Relaxed structures: Sr3Ti2ZrO9

Hydrostatic pressure was applied to Sr3Ti2ZrO9. The atoms and the lattice relaxed at each pressure.

Sr3Ti2ZrO9 (P4/mmm), at 2 GPa, relaxed in PBE (Quantum ESPRESSO):
{"group": "P4/mmm", "cell": {"a": 4.02, "c": 11.962}, "sites": [["O", "1c", 0.5, 0.5, 0], ["O", "2e", 0, 0.5, 0.5], ["O", "2h", 0.5, 0.5, 0.323], ["O", "4i", 0, 0.5, 0.1621], ["Sr", "1a", 0, 0, 0], ["Sr", "2g", 0, 0, 0.3208], ["Ti", "2h", 0.5, 0.5, 0.1624], ["Zr", "1d", 0.5, 0.5, 0.5]]}

Sr3Ti2ZrO9 (P4/mmm), at 4 GPa, relaxed in PBE (Quantum ESPRESSO):
{"group": "P4/mmm", "cell": {"a": 4.004, "c": 11.917}, "sites": [["O", "1c", 0.5, 0.5, 0], ["O", "2e", 0, 0.5, 0.5], ["O", "2h", 0.5, 0.5, 0.3231], ["O", "4i", 0, 0.5, 0.1622], ["Sr", "1a", 0, 0, 0], ["Sr", "2g", 0, 0, 0.3211], ["Ti", "2h", 0.5, 0.5, 0.1624], ["Zr", "1d", 0.5, 0.5, 0.5]]}

Sr3Ti2ZrO9 (P4/mmm), at 8 GPa, relaxed in PBE (Quantum ESPRESSO):
{"group": "P4/mmm", "cell": {"a": 3.975, "c": 11.833}, "sites": [["O", "1c", 0.5, 0.5, 0], ["O", "2e", 0, 0.5, 0.5], ["O", "2h", 0.5, 0.5, 0.3233], ["O", "4i", 0, 0.5, 0.1622], ["Sr", "1a", 0, 0, 0], ["Sr", "2g", 0, 0, 0.3217], ["Ti", "2h", 0.5, 0.5, 0.1624], ["Zr", "1d", 0.5, 0.5, 0.5]]}
